Computed properties of TiV2RuN2 (Imm2)

This crystal was modelled from TiMo2RuN2 (Imm2; itself made from Ti2N by substitution) by replacing Mo by V.

Structure relaxed by r2SCAN in our DFT code. Relaxed separately: the hybrid HSE06 (our DFT code).

Computing times, on virtual CPUs of a shared Intel Xeon server
Method | k-points | One run
r2SCAN (our DFT code) | 12×12×12 | 4.3 min on 1 CPU
MS-PBEl (VASP) | 12×12×12 | not given
r2SCAN+SOC (our DFT code) | 12×12×12 | 2 min on 6 CPUs
HSE06 (our DFT code) | 10×10×10 | 83 s on 8 CPUs
HISS (our DFT code) | 10×10×10 | 74 s on 8 CPUs
One run is the wall time to compute the 6-atom cell from scratch, at fixed geometry with those k-points, plus any analysis of its bands, orbitals and charges, which differs between methods.

The plasma energy is the unscreened one, from the bands' slopes on the Fermi surface, which was sampled on a fine grid of its own, and not on the k-mesh. It is not the plasmon's energy, which is shifted by transitions between bands. Among metals that have been measured, Drude fits to optical data mostly come within 10% of such values for simple and noble metals. They are up to about 40% lower for transition metals and their compounds, and lower still for strongly correlated ones. The mean over directions is a root mean square. The resistivity is only the part that phonons cause in a perfect, ordered crystal, by the Boltzmann equation with harmonic phonons and no thermal expansion. In tests, half of 74 compounds measured 1.1 to 2 times r2SCAN's value, or 1.2 to 2.1 times PBEsol's, in part from their defects. A quarter measured more, carbides often several times as much, and a few about a third less than was computed. With a mean free path under about 3 nm a real metal's resistivity begins to saturate. That is left out, and may be why PBEsol puts titanium's and vanadium's about 25% high. Vanadium's is 60% high in r2SCAN, which makes its coupling too strong. The mean over directions is the inverse of the mean conductivity, and is near a polycrystal's value. HSE06 tends to make a metal's bands too wide and its moments too large, so a GGA is often nearer to measurement.

Orthorhombic, Imm2 (No. 44), with a = 3.989 Å, b = 4.195 Å, c = 7.848 Å
N 2b (0, 1/2, 0.247), 2a (0, 0, 0.003)
Ti 2a (0, 0, 0.260)
V 2a (0, 0, 0.756), 2b (1/2, 0, 0.005)
Ru 2b (1/2, 0, 0.479)

At 0 K, r2SCAN finds no imaginary vibration in a supercell of 384 atoms, though the machine-learned potential SevenNet-0 finds it unstable, with imaginary vibration in a supercell of 48 atoms (down to 30i cm⁻¹).

Property | r2SCAN | HSE06
Formation energy (eV/atom) | −0.862 | −0.851
Volume per atom (Å³) | 10.94 | 10.65
Resistivity from phonons at 300 K (mean over directions), in μΩ cm | 83.8 | n/a
Drude plasma energy (mean over directions), in eV | 2.52 | n/a

It has no band gap in r2SCAN, and the states at the Fermi level are mainly V d and Ru d. It has none in HSE06 or HISS either.